Relaxed structures: K2CaCdSb2

In K2CaCdSb2, one Cd atom in 4 was replaced by Zn, In or Bi. All runs used one cell of 24 atoms, in which the atoms and the lattice relaxed.

K2CaCdSb2 (P-4m2), relaxed in r2SCAN+D4:
{"group": "P-4m2", "cell": {"a": 4.966, "c": 8.35}, "sites": [["Ca", "1a", 0, 0, 0], ["Cd", "1b", 0.5, 0.5, 0], ["K", "2g", 0, 0.5, 0.3542], ["Sb", "2g", 0, 0.5, 0.7873]]}

Zn substituting for Cd in K2CaCdSb2 (P-4m2), 1 in 4, relaxed in r2SCAN:
{"group": "I-4m2", "cell": {"a": 9.93, "c": 16.742}, "sites": [["Ca", "8g", 0.2492, 0.2492, 0], ["Cd", "2b", 0, 0, 0.5], ["Cd", "4f", 0, 0.5, 0.0005], ["K", "8i", 0, 0.2504, 0.3232], ["K", "8i", 0, 0.2504, 0.8234], ["Sb", "8i", 0, 0.2414, 0.1044], ["Sb", "8i", 0, 0.25, 0.6058], ["Zn", "2a", 0, 0, 0]]}

Zn substituting for Cd in K2CaCdSb2 (P-4m2), 1 in 4, relaxed in PBEsol:
{"group": "I-4m2", "cell": {"a": 9.801, "c": 16.595}, "sites": [["Ca", "8g", 0.2493, 0.2493, 0], ["Cd", "2b", 0, 0, 0.5], ["Cd", "4f", 0, 0.5, 0.0007], ["K", "8i", 0, 0.2506, 0.8236], ["K", "8i", 0, 0.2506, 0.3235], ["Sb", "8i", 0, 0.2412, 0.1049], ["Sb", "8i", 0, 0.25, 0.6063], ["Zn", "2a", 0, 0, 0]]}

Zn substituting for Cd in K2CaCdSb2 (P-4m2), 1 in 4, relaxed in r2SCAN+D4:
{"group": "I-4m2", "cell": {"a": 9.887, "c": 16.662}, "sites": [["Ca", "8g", 0.2492, 0.2492, 0], ["Cd", "2b", 0, 0, 0.5], ["Cd", "4f", 0, 0.5, 0.0006], ["K", "8i", 0, 0.2505, 0.323], ["K", "8i", 0, 0.2505, 0.8232], ["Sb", "8i", 0, 0.2414, 0.105], ["Sb", "8i", 0, 0.25, 0.6064], ["Zn", "2a", 0, 0, 0]]}

Zn substituting for Cd in K2CaCdSb2 (P-4m2), 1 in 4, relaxed in HSE06:
{"group": "I-4m2", "cell": {"a": 9.951, "c": 16.808}, "sites": [["Ca", "8g", 0.2492, 0.2492, 0], ["Cd", "2b", 0, 0, 0.5], ["Cd", "4f", 0, 0.5, 0.0006], ["K", "8i", 0, 0.2501, 0.3227], ["K", "8i", 0, 0.2503, 0.8229], ["Sb", "8i", 0, 0.242, 0.1041], ["Sb", "8i", 0, 0.2501, 0.6053], ["Zn", "2a", 0, 0, 0]]}

In substituting for Cd in K2CaCdSb2 (P-4m2), 1 in 4, relaxed in r2SCAN:
{"group": "I-4m2", "cell": {"a": 10.039, "c": 16.822}, "sites": [["Ca", "8g", 0.2491, 0.2491, 0.5], ["Cd", "2b", 0, 0, 0.5], ["Cd", "4f", 0, 0.5, 0.5001], ["In", "2a", 0, 0, 0], ["K", "8i", 0, 0.249, 0.3228], ["K", "8i", 0, 0.251, 0.823], ["Sb", "8i", 0, 0.2502, 0.6055], ["Sb", "8i", 0, 0.2559, 0.1058]]}

In substituting for Cd in K2CaCdSb2 (P-4m2), 1 in 4, relaxed in PBEsol:
{"group": "I-4m2", "cell": {"a": 9.904, "c": 16.69}, "sites": [["Ca", "8g", 0.2487, 0.2487, 0.5], ["Cd", "2b", 0, 0, 0.5], ["Cd", "4f", 0, 0.5, 0.5007], ["In", "2a", 0, 0, 0], ["K", "8i", 0, 0.2491, 0.3229], ["K", "8i", 0, 0.2511, 0.8232], ["Sb", "8i", 0, 0.2498, 0.6063], ["Sb", "8i", 0, 0.2553, 0.1059]]}

In substituting for Cd in K2CaCdSb2 (P-4m2), 1 in 4, relaxed in r2SCAN+D4:
{"group": "I-4m2", "cell": {"a": 9.993, "c": 16.751}, "sites": [["Ca", "8g", 0.2492, 0.2492, 0.5], ["Cd", "2b", 0, 0, 0.5], ["Cd", "4f", 0, 0.5, 0.5002], ["In", "2a", 0, 0, 0], ["K", "8i", 0, 0.249, 0.3227], ["K", "8i", 0, 0.2508, 0.8228], ["Sb", "8i", 0, 0.2503, 0.6061], ["Sb", "8i", 0, 0.256, 0.1065]]}

Bi substituting for Cd in K2CaCdSb2 (P-4m2), 1 in 4, spin-polarized, relaxed in r2SCAN:
{"group": "I-4m2", "cell": {"a": 10.099, "c": 16.859}, "sites": [["Bi", "2a", 0, 0, 0], ["Ca", "8g", 0.2479, 0.2479, 0.5], ["Cd", "2b", 0, 0, 0.5], ["Cd", "4f", 0, 0.5, 0.5027], ["K", "8i", 0, 0.2466, 0.3217], ["K", "8i", 0, 0.251, 0.8234], ["Sb", "8i", 0, 0.2492, 0.6064], ["Sb", "8i", 0, 0.2695, 0.1066]]}

Bi substituting for Cd in K2CaCdSb2 (P-4m2), 1 in 4, spin-polarized, relaxed in PBEsol:
{"group": "I-4m2", "cell": {"a": 9.945, "c": 16.763}, "sites": [["Bi", "2a", 0, 0, 0], ["Ca", "8g", 0.248, 0.248, 0.5], ["Cd", "2b", 0, 0, 0.5], ["Cd", "4f", 0, 0.5, 0.5034], ["K", "8i", 0, 0.2465, 0.3218], ["K", "8i", 0, 0.2513, 0.8232], ["Sb", "8i", 0, 0.2492, 0.6068], ["Sb", "8i", 0, 0.2694, 0.1074]]}

Bi substituting for Cd in K2CaCdSb2 (P-4m2), 1 in 4, spin-polarized, relaxed in r2SCAN+D4:
{"group": "I-4m2", "cell": {"a": 10.038, "c": 16.808}, "sites": [["Bi", "2a", 0, 0, 0], ["Ca", "8g", 0.2487, 0.2487, 0.5], ["Cd", "2b", 0, 0, 0.5], ["Cd", "4f", 0, 0.5, 0.5025], ["K", "8i", 0, 0.2461, 0.3218], ["K", "8i", 0, 0.2507, 0.8229], ["Sb", "8i", 0, 0.2496, 0.6066], ["Sb", "8i", 0, 0.2698, 0.108]]}
